Relaxed structures: SnGeSe2

In SnGeSe2, every Se atom was replaced by S or Te. Each began in the structure of SnGeSe2, and the atoms and the lattice relaxed within its symmetry.

SnGeS2 (R-3m), held on the lattice of SnGeSe2, relaxed in PBE (GPAW):
{"group": "R-3m", "cell": {"a": 4.134, "c": 20.339}, "sites": [["Ge", "3b", 0, 0, 0.5], ["S", "6c", 0, 0, 0.2444], ["Sn", "3a", 0, 0, 0]]}
